Relaxed structures: GeSi5

One point defect at a time was put into GeSi5: Ge-on-Si antisite (site 1 of 6); Si vacancy (site 5 of 6); Si-on-Ge antisite. The perfect cell has 48 atoms. Its lattice was held, and the atoms relaxed.

GeSi5 (C2), relaxed in r2SCAN:
{"group": "C2", "cell": {"a": 12.246, "b": 5.476, "c": 7.747, "beta": 108.43}, "sites": [["Ge", "4c", 0.1664, 0.6668, 0.3322], ["Si", "2a", 0, 0.1664, 0], ["Si", "2b", 0, 0.1669, 0.5], ["Si", "4c", 0.0019, 0.9199, 0.7515], ["Si", "4c", 0.1649, 0.4177, 0.5851], ["Si", "4c", 0.1662, 0.4125, 0.0804], ["Si", "4c", 0.1666, 0.6665, 0.8343]]}

GeSi5 (C2), relaxed in PBEsol:
{"group": "C2", "cell": {"a": 12.226, "b": 5.467, "c": 7.734, "beta": 108.43}, "sites": [["Ge", "4c", 0.1664, 0.6668, 0.332], ["Si", "2a", 0, 0.1664, 0], ["Si", "2b", 0, 0.1669, 0.5], ["Si", "4c", 0.002, 0.92, 0.7515], ["Si", "4c", 0.1647, 0.4178, 0.5852], ["Si", "4c", 0.1662, 0.4122, 0.0802], ["Si", "4c", 0.1666, 0.6665, 0.8344]]}

A neutral Ge-on-Si antisite (site 1 of 6) in GeSi5 (C2), 48-atom cell, relaxed in r2SCAN:
48
Lattice="-2.4493 5.4762 7.3491 -2.4493 -5.4762 7.3491 12.2459 0 -0.0002" pbc="T T T"
Si 11.606 -0.439 1.824
Ge 7.348 0.914 2.442
Ge 3.092 -0.449 3.048
Si 4.928 -1.845 3.685
Si 11.02 0.917 3.673
Si 0.579 -3.195 4.302
Si 6.716 -0.451 4.302
Si 0.578 2.296 4.302
Ge 8.576 -1.827 4.908
Ge 2.438 0.937 4.938
Ge 8.569 3.65 4.909
Si 4.309 -3.184 5.528
Si -1.818 -0.44 5.518
Si 4.307 2.306 5.528
Si 6.122 -4.569 6.135
Si -0.003 -1.822 6.128
Si 6.12 0.912 6.13
Si -0.01 3.655 6.133
Si 7.959 -3.218 6.758
Si 1.835 -0.479 6.766
Si 7.957 2.258 6.758
Si 1.835 4.998 6.751
Si 3.68 -1.823 7.347
Si 9.795 0.907 7.344
Si -2.451 -4.564 7.35
Si 3.673 3.655 7.353
Si -0.613 -3.211 7.933
Si 5.518 -0.48 7.938
Si -0.613 2.252 7.935
Si 5.511 4.996 7.944
Si 1.237 -4.541 8.538
Si 7.353 -1.828 8.566
Si 1.228 0.912 8.57
Si 7.346 3.648 8.566
Si 3.048 -3.171 9.173
Si 9.167 -0.441 9.175
Si 3.049 2.293 9.174
Ge -1.223 -1.825 9.79
Ge 4.903 0.908 9.789
Ge -1.255 3.629 9.781
Si 6.761 -3.186 10.398
Si 0.639 -0.449 10.399
Si 6.763 2.286 10.398
Si 2.448 -1.823 11.023
Si 8.568 0.909 11.026
Si 4.258 -0.451 11.649
Ge 0.001 0.914 12.253
Si -4.274 -0.439 12.874

A neutral Ge-on-Si antisite (site 1 of 6) in GeSi5 (C2), 48-atom cell, relaxed in PBEsol:
48
Lattice="-2.4453 5.467 7.3377 -2.4453 -5.467 7.3377 12.2258 0 -0.0003" pbc="T T T"
Si 11.586 -0.436 1.819
Ge 7.334 0.913 2.437
Ge 3.087 -0.448 3.043
Si 4.92 -1.844 3.679
Si 11.002 0.914 3.667
Si 0.577 -3.189 4.297
Si 6.705 -0.45 4.297
Si 0.576 2.293 4.297
Ge 8.565 -1.824 4.902
Ge 2.434 0.938 4.935
Ge 8.555 3.643 4.902
Si 4.303 -3.177 5.522
Si -1.813 -0.436 5.511
Si 4.301 2.305 5.522
Si 6.111 -4.563 6.128
Si -0.004 -1.817 6.118
Si 6.109 0.911 6.121
Si -0.012 3.65 6.125
Si 7.947 -3.215 6.749
Si 7.945 2.252 6.749
Si 1.833 4.989 6.741
Si 1.832 -0.479 6.758
Si -2.445 -4.557 7.338
Si 3.676 -1.817 7.335
Si 9.779 0.904 7.333
Si 3.667 3.65 7.343
Si -0.613 -3.207 7.919
Si 5.512 -0.481 7.923
Si -0.613 2.247 7.92
Si 5.502 4.986 7.932
Si 1.236 -4.533 8.521
Si 7.343 -1.825 8.551
Si 1.224 0.909 8.558
Si 7.333 3.641 8.553
Si 3.041 -3.162 9.155
Si 9.151 -0.438 9.161
Si 3.042 2.29 9.158
Ge -1.22 -1.823 9.774
Ge 4.894 0.905 9.77
Ge -1.257 3.62 9.762
Si 6.752 -3.181 10.381
Si 0.639 -0.448 10.381
Si 6.753 2.281 10.382
Si 2.443 -1.821 11.006
Si 8.554 0.906 11.01
Si 4.249 -0.45 11.631
Ge 0.003 0.912 12.233
Si -4.268 -0.437 12.856

A neutral Si vacancy (site 5 of 6) in GeSi5 (C2), 48-atom cell, relaxed in r2SCAN:
{"group": "C2", "cell": {"a": 15.493, "b": 10.952, "c": 12.246, "beta": 108.43}, "sites": [["Ge", "4c", 0.1515, 0.9349, 0.6583], ["Ge", "4c", 0.1517, 0.3968, 0.6535], ["Ge", "4c", 0.1681, 0.667, 0.1673], ["Ge", "4c", 0.1743, 0.1666, 0.1719], ["Si", "2a", 0, 0.4192, 0], ["Si", "2a", 0, 0.9177, 0], ["Si", "2b", 0, 0.6662, 0.5], ["Si", "4c", 0.0167, 0.0711, 0.6533], ["Si", "4c", 0.0358, 0.5393, 0.6641], ["Si", "4c", 0.0414, 0.7946, 0.167], ["Si", "4c", 0.0447, 0.2947, 0.1639], ["Si", "4c", 0.0776, 0.1681, 0.8344], ["Si", "4c", 0.0811, 0.6668, 0.8304], ["Si", "4c", 0.0874, 0.4138, 0.3318], ["Si", "4c", 0.0885, 0.9191, 0.334], ["Si", "4c", 0.1098, 0.2613, 0.4748], ["Si", "4c", 0.1233, 0.7942, 0.4995], ["Si", "4c", 0.1244, 0.542, 0.9969], ["Si", "4c", 0.1253, 0.0413, 0], ["Si", "4c", 0.2006, 0.7998, 0.8296], ["Si", "4c", 0.2031, 0.2887, 0.8334], ["Si", "4c", 0.2122, 0.5428, 0.3381], ["Si", "4c", 0.2197, 0.0299, 0.3389], ["Si", "4c", 0.2488, 0.6652, 0.5049], ["Si", "4c", 0.2498, 0.4169, 0.9989]]}

A neutral Si vacancy (site 5 of 6) in GeSi5 (C2), 48-atom cell, relaxed in PBEsol:
{"group": "C2", "cell": {"a": 15.469, "b": 10.934, "c": 12.226, "beta": 108.43}, "sites": [["Ge", "4c", 0.1501, 0.9365, 0.6576], ["Ge", "4c", 0.1508, 0.3954, 0.6522], ["Ge", "4c", 0.1678, 0.667, 0.1681], ["Ge", "4c", 0.1746, 0.1665, 0.1723], ["Si", "2a", 0, 0.4188, 0], ["Si", "2a", 0, 0.918, 0], ["Si", "2b", 0, 0.6664, 0.5], ["Si", "4c", 0.0149, 0.0749, 0.6472], ["Si", "4c", 0.0355, 0.5391, 0.6639], ["Si", "4c", 0.0409, 0.7954, 0.1675], ["Si", "4c", 0.0448, 0.2944, 0.1645], ["Si", "4c", 0.077, 0.1673, 0.8322], ["Si", "4c", 0.0812, 0.6668, 0.8301], ["Si", "4c", 0.0877, 0.4128, 0.3333], ["Si", "4c", 0.0879, 0.9203, 0.3347], ["Si", "4c", 0.1063, 0.2577, 0.4748], ["Si", "4c", 0.1236, 0.7944, 0.4998], ["Si", "4c", 0.1243, 0.5421, 0.997], ["Si", "4c", 0.1252, 0.0415, 0.9992], ["Si", "4c", 0.2003, 0.8005, 0.8287], ["Si", "4c", 0.2029, 0.2884, 0.8331], ["Si", "4c", 0.2125, 0.5423, 0.3392], ["Si", "4c", 0.2201, 0.029, 0.3392], ["Si", "4c", 0.2498, 0.4167, 0.999], ["Si", "4c", 0.2499, 0.6659, 0.5054]]}

A neutral Si-on-Ge antisite in GeSi5 (C2), 48-atom cell, relaxed in r2SCAN:
48
Lattice="-2.4493 5.4762 7.3491 -2.4493 -5.4762 7.3491 12.2459 0 -0.0002" pbc="T T T"
Si 3.677 0.914 1.225
Si 11.616 -0.438 1.825
Ge 1.227 -1.819 2.446
Ge 7.349 0.913 2.437
Si 3.079 -0.428 3.076
Si 4.893 -1.817 3.677
Si -1.217 0.914 3.677
Si 0.585 -3.188 4.299
Si 6.708 -0.449 4.299
Si 0.613 2.268 4.309
Ge 8.572 -1.824 4.908
Si 2.449 0.914 4.908
Ge 8.572 3.648 4.908
Si 4.305 -3.176 5.523
Si -1.818 -0.438 5.524
Si 4.277 2.279 5.514
Si 6.12 -4.565 6.132
Si 0.002 -1.82 6.128
Si 6.111 0.912 6.129
Si 0.002 3.644 6.129
Si 1.845 -0.458 6.731
Si 7.96 -3.219 6.757
Si 7.953 2.256 6.757
Si 1.834 4.997 6.763
Si -2.443 -4.564 7.347
Si 3.671 -1.82 7.344
Si 3.67 3.644 7.344
Si -2.45 0.912 7.353
Si -0.605 -3.213 7.939
Si 5.511 -0.479 7.94
Si -0.611 2.263 7.943
Si 5.51 4.991 7.936
Si 7.352 -1.827 8.567
Si 1.229 0.914 8.559
Si 7.351 3.649 8.566
Si 3.043 -3.172 9.172
Si 9.168 -0.444 9.179
Si 3.037 2.304 9.176
Ge -1.221 -1.831 9.796
Ge 4.892 0.913 9.792
Si 6.767 -3.19 10.399
Si 0.64 -0.449 10.394
Si 6.76 2.287 10.399
Si 2.443 -1.83 11.026
Si -3.675 0.913 11.024
Si 4.255 -0.455 11.651
Ge -0.001 0.913 12.257
Si -4.264 -0.444 12.87

A neutral Si-on-Ge antisite in GeSi5 (C2), 48-atom cell, relaxed in PBEsol:
48
Lattice="-2.4453 5.467 7.3377 -2.4453 -5.467 7.3377 12.2258 0 -0.0003" pbc="T T T"
Si 3.671 0.912 1.222
Si 11.594 -0.437 1.822
Ge 1.225 -1.814 2.443
Ge 7.337 0.911 2.431
Si 3.076 -0.425 3.072
Si 4.884 -1.813 3.673
Si -1.214 0.912 3.671
Si 0.581 -3.182 4.293
Si 6.695 -0.447 4.292
Si 0.612 2.264 4.303
Ge 8.558 -1.82 4.901
Si 2.445 0.911 4.901
Ge 8.558 3.642 4.901
Si 4.3 -3.171 5.515
Si -1.814 -0.436 5.516
Si 4.269 2.276 5.505
Si 6.11 -4.558 6.122
Si 0.002 -1.816 6.119
Si 6.1 0.909 6.12
Si 0.002 3.637 6.121
Si 7.947 -3.216 6.748
Si 1.841 -0.458 6.721
Si 7.939 2.251 6.749
Si 1.83 4.987 6.754
Si -2.438 -4.557 7.335
Si 3.666 -1.816 7.331
Si -2.447 0.91 7.342
Si 3.663 3.637 7.333
Si -0.603 -3.208 7.924
Si 5.503 -0.48 7.927
Si -0.611 2.259 7.931
Si 5.501 4.981 7.921
Si 1.226 0.912 8.545
Si 7.341 -1.825 8.552
Si 7.338 3.642 8.553
Si 3.037 -3.165 9.156
Si 9.151 -0.443 9.165
Si 3.029 2.302 9.164
Ge -1.218 -1.828 9.779
Ge 4.883 0.912 9.776
Si 6.759 -3.184 10.381
Si 0.642 -0.448 10.377
Si 6.75 2.283 10.382
Si 2.439 -1.827 11.008
Si -3.669 0.911 11.006
Si 4.246 -0.455 11.634
Ge 0 0.912 12.239
Si -4.255 -0.443 12.85
